Relaxed structures: Mg4Rh3Ni

One point defect at a time was put into Mg4Rh3Ni: Mg vacancy (next to 3 Ni and 5 Rh); Rh-on-Ni antisite; Rh vacancy (8-fold site). The perfect cell has 32 atoms. Its lattice was held, and the atoms relaxed.

Mg4Rh3Ni (R-3m), relaxed in PBEsol:
{"group": "R-3m", "cell": {"a": 4.333, "c": 21.227}, "sites": [["Mg", "6c", 0, 0, 0.125], ["Mg", "6c", 0, 0, 0.375], ["Ni", "3a", 0, 0, 0], ["Rh", "3b", 0, 0, 0.5], ["Rh", "6c", 0, 0, 0.2519]]}

Mg4Rh3Ni (R-3m), relaxed in r2SCAN+rVV10:
{"group": "R-3m", "cell": {"a": 4.328, "c": 21.21}, "sites": [["Mg", "6c", 0, 0, 0.125], ["Mg", "6c", 0, 0, 0.3751], ["Ni", "3a", 0, 0, 0], ["Rh", "3b", 0, 0, 0.5], ["Rh", "6c", 0, 0, 0.2522]]}

A neutral Mg vacancy (next to 3 Ni and 5 Rh) in Mg4Rh3Ni (R-3m), 32-atom cell, relaxed in r2SCAN:
{"group": "R3m", "cell": {"a": 8.685, "c": 21.28}, "sites": [["Mg", "3a", 0, 0, 0.1258], ["Mg", "3a", 0, 0, 0.3756], ["Mg", "3a", 0, 0, 0.8752], ["Mg", "9b", 0.0012, 0.5006, 0.8745], ["Mg", "9b", 0.0026, 0.5013, 0.6246], ["Mg", "9b", 0.1679, 0.3358, 0.4586], ["Mg", "9b", 0.1684, 0.3367, 0.7092], ["Ni", "3a", 0, 0, 0.0018], ["Ni", "9b", 0.1741, 0.3482, 0.3314], ["Rh", "3a", 0, 0, 0.2524], ["Rh", "3a", 0, 0, 0.5032], ["Rh", "3a", 0, 0, 0.7369], ["Rh", "9b", 0.0007, 0.5004, 0.7481], ["Rh", "9b", 0.0193, 0.5096, 0.2548], ["Rh", "9b", 0.1668, 0.3337, 0.8335]]}

A neutral Mg vacancy (next to 3 Ni and 5 Rh) in Mg4Rh3Ni (R-3m), 32-atom cell, relaxed in PBEsol:
{"group": "R3m", "cell": {"a": 8.667, "c": 21.227}, "sites": [["Mg", "3a", 0, 0, 0.1256], ["Mg", "3a", 0, 0, 0.3753], ["Mg", "3a", 0, 0, 0.8754], ["Mg", "9b", 0.0012, 0.5006, 0.8747], ["Mg", "9b", 0.0024, 0.5012, 0.6248], ["Mg", "9b", 0.1682, 0.3365, 0.4585], ["Mg", "9b", 0.1689, 0.3379, 0.7093], ["Ni", "3a", 0, 0, 0.0017], ["Ni", "9b", 0.176, 0.3519, 0.3312], ["Rh", "3a", 0, 0, 0.2518], ["Rh", "3a", 0, 0, 0.5033], ["Rh", "3a", 0, 0, 0.7354], ["Rh", "9b", 0.0004, 0.5002, 0.7487], ["Rh", "9b", 0.0212, 0.5106, 0.2548], ["Rh", "9b", 0.167, 0.3339, 0.8336]]}

A neutral Mg vacancy (next to 3 Ni and 5 Rh) in Mg4Rh3Ni (R-3m), 32-atom cell, relaxed in r2SCAN+rVV10:
{"group": "R3m", "cell": {"a": 8.657, "c": 21.21}, "sites": [["Mg", "3a", 0, 0, 0.1258], ["Mg", "3a", 0, 0, 0.3756], ["Mg", "3a", 0, 0, 0.8753], ["Mg", "9b", 0.0014, 0.5007, 0.8745], ["Mg", "9b", 0.0027, 0.5013, 0.6246], ["Mg", "9b", 0.168, 0.3359, 0.4586], ["Mg", "9b", 0.1685, 0.337, 0.7092], ["Ni", "3a", 0, 0, 0.0017], ["Ni", "9b", 0.1742, 0.3484, 0.3314], ["Rh", "3a", 0, 0, 0.2524], ["Rh", "3a", 0, 0, 0.5033], ["Rh", "3a", 0, 0, 0.7363], ["Rh", "9b", 0.0005, 0.5003, 0.7482], ["Rh", "9b", 0.0203, 0.5101, 0.2549], ["Rh", "9b", 0.1668, 0.3336, 0.8335]]}

A neutral Rh-on-Ni antisite in Mg4Rh3Ni (R-3m), 32-atom cell, relaxed in r2SCAN:
{"group": "R-3m", "cell": {"a": 8.685, "c": 21.28}, "sites": [["Mg", "6c", 0, 0, 0.1251], ["Mg", "6c", 0, 0, 0.375], ["Mg", "18h", 0, 0.5, 0.3751], ["Mg", "18h", 0.0003, 0.5002, 0.8749], ["Ni", "9e", 0, 0.5, 0], ["Rh", "3a", 0, 0, 0], ["Rh", "3b", 0, 0, 0.5], ["Rh", "6c", 0, 0, 0.2523], ["Rh", "9d", 0, 0.5, 0.5], ["Rh", "18h", 0.003, 0.5015, 0.2515]]}

A neutral Rh-on-Ni antisite in Mg4Rh3Ni (R-3m), 32-atom cell, relaxed in PBEsol:
{"group": "R-3m", "cell": {"a": 8.667, "c": 21.227}, "sites": [["Mg", "6c", 0, 0, 0.1251], ["Mg", "6c", 0, 0, 0.3749], ["Mg", "18h", 0.0002, 0.5001, 0.8751], ["Mg", "18h", 0.0003, 0.5001, 0.375], ["Ni", "9e", 0, 0.5, 0], ["Rh", "3a", 0, 0, 0], ["Rh", "3b", 0, 0, 0.5], ["Rh", "6c", 0, 0, 0.252], ["Rh", "9d", 0, 0.5, 0.5], ["Rh", "18h", 0.0025, 0.5012, 0.2512]]}

A neutral Rh-on-Ni antisite in Mg4Rh3Ni (R-3m), 32-atom cell, relaxed in r2SCAN+rVV10:
{"group": "R-3m", "cell": {"a": 8.657, "c": 21.21}, "sites": [["Mg", "6c", 0, 0, 0.1251], ["Mg", "6c", 0, 0, 0.375], ["Mg", "18h", 0.0002, 0.5001, 0.3751], ["Mg", "18h", 0.0003, 0.5002, 0.875], ["Ni", "9e", 0, 0.5, 0], ["Rh", "3a", 0, 0, 0], ["Rh", "3b", 0, 0, 0.5], ["Rh", "6c", 0, 0, 0.2523], ["Rh", "9d", 0, 0.5, 0.5], ["Rh", "18h", 0.0029, 0.5015, 0.2515]]}

A neutral Rh vacancy (8-fold site) in Mg4Rh3Ni (R-3m), 32-atom cell, relaxed in r2SCAN:
{"group": "R-3m", "cell": {"a": 8.685, "c": 21.28}, "sites": [["Mg", "6c", 0, 0, 0.1257], ["Mg", "6c", 0, 0, 0.3762], ["Mg", "18h", 0.0019, 0.5009, 0.3754], ["Mg", "18h", 0.003, 0.5015, 0.1255], ["Ni", "3a", 0, 0, 0], ["Ni", "9e", 0, 0.5, 0], ["Rh", "6c", 0, 0, 0.2522], ["Rh", "9d", 0, 0.5, 0.5], ["Rh", "18h", 0.0026, 0.5013, 0.7467]]}

A neutral Rh vacancy (8-fold site) in Mg4Rh3Ni (R-3m), 32-atom cell, relaxed in PBEsol:
{"group": "R-3m", "cell": {"a": 8.667, "c": 21.227}, "sites": [["Mg", "6c", 0, 0, 0.1257], ["Mg", "6c", 0, 0, 0.3764], ["Mg", "18h", 0.0022, 0.5011, 0.3754], ["Mg", "18h", 0.0041, 0.5021, 0.1255], ["Ni", "3a", 0, 0, 0], ["Ni", "9e", 0, 0.5, 0], ["Rh", "6c", 0, 0, 0.2518], ["Rh", "9d", 0, 0.5, 0.5], ["Rh", "18h", 0.0036, 0.5018, 0.7469]]}

A neutral Rh vacancy (8-fold site) in Mg4Rh3Ni (R-3m), 32-atom cell, relaxed in r2SCAN+rVV10:
{"group": "R-3m", "cell": {"a": 8.657, "c": 21.21}, "sites": [["Mg", "6c", 0, 0, 0.1257], ["Mg", "6c", 0, 0, 0.3763], ["Mg", "18h", 0.002, 0.501, 0.3754], ["Mg", "18h", 0.0035, 0.5017, 0.1255], ["Ni", "3a", 0, 0, 0], ["Ni", "9e", 0, 0.5, 0], ["Rh", "6c", 0, 0, 0.2522], ["Rh", "9d", 0, 0.5, 0.5], ["Rh", "18h", 0.0028, 0.5014, 0.7468]]}
